Relaxed structures: Si3N4

One point defect at a time was put into Si3N4: N vacancy; N interstitial. The perfect cell has 28 atoms. Its lattice was held, and the atoms relaxed.

A neutral N interstitial in Si3N4 (I-43d), 28-atom cell, spin-polarized, relaxed in PBE (GPAW):
29
Lattice="0 6.508 0 6.508 0 0 0 0 -6.508" pbc="T T T"
N 3.085 3.465 -6.309
N 3.509 6.307 -6.289
Si 6.501 4.877 -5.634
N 1.472 1.471 -5.143
N 5.115 1.871 -5.14
Si 2.437 0.03 -4.89
Si 4.047 3.184 -4.913
N 5.012 4.58 -4.749
N 1.469 5.074 -4.676
Si 0.066 1.695 -4.137
N 6.05 6.475 -3.682
N 3.077 3.041 -3.451
N 3.405 0.184 -3.448
Si 4.691 5.512 -3.33
Si 1.672 4.088 -3.23
N 0.222 3.138 -3.086
N 0.443 0.514 -2.88
Si 3.319 1.626 -2.436
N 4.717 4.664 -1.817
N 1.921 5.051 -1.768
Si 5.762 3.254 -1.636
N 4.794 1.784 -1.487
Si 1.062 0.011 -1.388
N 2.005 1.467 -1.314
Si 3.337 4.869 -0.767
N 0.235 3.486 -0.202
N 6.359 6.29 -0.162
Si 4.938 0.815 -0.012
Si 1.67 2.509 -0.004
